Relaxed structures: La3Pt2NiZn3

One point defect at a time was put into La3Pt2NiZn3: Pt-on-Zn antisite; Pt vacancy; Pt interstitial. The perfect cell has 27 atoms. Its lattice was held, and the atoms relaxed.

La3Pt2NiZn3 (P-62m), relaxed in r2SCAN:
{"group": "P-62m", "cell": {"a": 7.433, "c": 3.991}, "sites": [["La", "3f", 0, 0.5904, 0], ["Ni", "1a", 0, 0, 0], ["Pt", "2d", "1/3", "2/3", 0.5], ["Zn", "3g", 0, 0.2169, 0.5]]}

La3Pt2NiZn3 (started in P-62m), relaxed in PBEsol:
{"group": "P31m", "cell": {"a": 7.3, "c": 3.982}, "sites": [["La", "3c", 0, 0.4077, 0], ["Ni", "1a", 0, 0, 0.0001], ["Pt", "2b", "1/3", "2/3", 0.5001], ["Zn", "3c", 0, 0.7776, 0.4999]]}

A neutral Pt-on-Zn antisite in La3Pt2NiZn3 (P-62m), 27-atom cell, relaxed in r2SCAN:
27
Lattice="7.433 0 3.9907 -3.7165 6.4371 3.9907 -3.7165 -6.4371 3.9907" pbc="T T T"
Zn 0.835 -1.433 2.027
Zn -1.563 0 2.027
Zn 0.835 1.433 2.027
La -1.554 -2.633 3.988
Ni 0.01 0 3.999
La 3.072 0 3.973
La -1.554 2.633 3.988
Zn -1.604 0 5.94
Pt -0.121 -4.215 6.016
Pt 3.692 -2.154 5.964
Pt -3.774 -2.134 5.98
Zn 0.821 -1.437 5.969
Zn 0.821 1.437 5.969
Pt -3.774 2.134 5.98
Pt 3.692 2.154 5.964
Pt -0.121 4.215 6.016
La 2.193 -3.88 7.937
Ni 0.099 0 7.914
La 2.193 3.88 7.937
La -1.551 -2.546 8.028
Ni -7.315 0 8.042
La -4.372 0 8.025
La 3.042 0 7.956
La -1.551 2.546 8.028
Zn 0.83 -1.393 9.964
Pt -1.541 0 9.982
Zn 0.83 1.393 9.964

A neutral Pt-on-Zn antisite in La3Pt2NiZn3 (P-62m), 27-atom cell, relaxed in PBEsol:
27
Lattice="7.3004 0 3.9824 -3.6502 6.3223 3.9824 -3.6502 -6.3223 3.9824" pbc="T T T"
Ni 0.107 0 0.058
Zn 0.825 -1.44 2.023
Zn -1.592 0 2.019
Zn 0.825 1.44 2.023
La -1.517 -2.579 3.984
Ni 0.005 0 3.99
La 2.997 0 3.964
La -1.517 2.579 3.984
Zn -1.63 0 5.932
Pt -0.097 -4.15 6.002
Pt -3.699 -2.096 5.97
Pt 3.643 -2.108 5.951
Zn 0.819 -1.438 5.957
Zn 0.819 1.438 5.957
Pt -3.699 2.096 5.97
Pt 3.643 2.108 5.951
Pt -0.097 4.15 6.002
La 2.165 -3.814 7.918
Ni 0.092 0 7.9
La 2.973 0 7.941
La 2.165 3.814 7.918
La -1.512 -2.497 8.01
La -4.308 0 8.009
La -1.512 2.497 8.01
Zn 0.824 -1.402 9.943
Zn 0.824 1.402 9.943
Pt -1.546 0 9.961

A neutral Pt vacancy in La3Pt2NiZn3 (P-62m), 27-atom cell, relaxed in r2SCAN:
{"group": "R3", "cell": {"a": 12.874, "c": 11.972}, "sites": [["La", "9b", 0.1958, 0.0597, 0.3322], ["La", "9b", 0.1958, 0.4704, 0.3351], ["La", "9b", 0.1962, 0.4692, 0.6657], ["Ni", "9b", 0.0012, 0.6678, 0.6667], ["Pt", "3a", 0, 0, 0.4964], ["Pt", "3a", 0, 0, 0.8378], ["Pt", "9b", 0.0009, 0.338, 0.8332], ["Zn", "9b", 0.0626, 0.5902, 0.8331], ["Zn", "9b", 0.0706, 0.5933, 0.5005], ["Zn", "9b", 0.073, 0.5917, 0.1666]]}

A neutral Pt vacancy in La3Pt2NiZn3 (P-62m), 27-atom cell, relaxed in PBEsol:
{"group": "R3", "cell": {"a": 12.645, "c": 11.947}, "sites": [["La", "9b", 0.1958, 0.0607, 0.3314], ["La", "9b", 0.1966, 0.06, 0.6683], ["La", "9b", 0.1968, 0.469, 0.6665], ["Ni", "9b", 0.0012, 0.6678, 0.6667], ["Pt", "3a", 0, 0, 0.4966], ["Pt", "3a", 0, 0, 0.8377], ["Pt", "9b", 0.0005, 0.3372, 0.8332], ["Zn", "9b", 0.0634, 0.5889, 0.8327], ["Zn", "9b", 0.0732, 0.5918, 0.5008], ["Zn", "9b", 0.0745, 0.59, 0.1666]]}

A neutral Pt interstitial in La3Pt2NiZn3 (P-62m), 27-atom cell, relaxed in r2SCAN:
28
Lattice="7.433 0 3.9907 -3.7165 6.4371 3.9907 -3.7165 -6.4371 3.9907" pbc="T T T"
Ni 0.006 0.01 0.059
Zn 0.777 1.345 2.034
Zn 0.878 -1.432 2.073
Zn -1.679 0.044 2.073
La -1.589 -2.752 3.957
Ni -0.075 -0.129 3.964
La 3.027 -0.087 4.032
La -1.589 2.578 4.032
Zn 0.686 1.188 5.826
Pt 3.728 -2.344 5.887
Zn 0.742 -1.61 5.9
Zn -1.765 -0.162 5.9
Pt -3.894 2.056 5.887
Pt -0.042 -4.348 6.003
Pt -3.745 -2.21 6.003
Pt 3.641 2.098 6.074
Pt -0.003 4.202 6.074
La 3.046 -0.154 7.913
Ni 1.221 2.114 7.919
La -1.656 2.561 7.913
La 2.123 -3.845 8.012
La -1.611 -2.791 8.028
Pt -0.123 -0.213 7.974
La -4.391 -0.084 8.012
La 2.414 4.182 8.002
Zn 0.92 -1.517 9.987
Zn -1.774 0.038 9.987
Zn 0.728 1.261 10.083

A neutral Pt interstitial in La3Pt2NiZn3 (P-62m), 27-atom cell, relaxed in PBEsol:
28
Lattice="7.3004 0 3.9824 -3.6502 6.3223 3.9824 -3.6502 -6.3223 3.9824" pbc="T T T"
Ni 0.021 0.036 0.084
Zn 0.783 1.356 2.041
Zn 0.893 -1.45 2.072
Zn -1.702 0.048 2.072
La -1.556 -2.695 3.946
Ni -0.076 -0.131 3.946
La 2.963 -0.085 4.022
La -1.555 2.524 4.022
Zn 0.692 1.199 5.8
Pt 3.667 -2.308 5.862
Zn 0.758 -1.6 5.883
Zn -1.765 -0.143 5.883
Pt -3.832 2.021 5.862
Pt -0.055 -4.279 5.991
Pt -3.678 -2.187 5.991
Pt 3.543 2.067 6.076
Pt 0.019 4.102 6.076
Pt -0.117 -0.203 7.944
La 2.98 -0.169 7.896
Ni 1.209 2.094 7.907
La -1.636 2.496 7.896
La 2.081 -3.78 7.992
La -1.577 -2.731 8.008
La -4.314 -0.087 7.992
La 2.391 4.142 7.997
Zn 0.908 -1.514 9.962
Zn -1.765 0.029 9.962
Zn 0.721 1.249 10.067
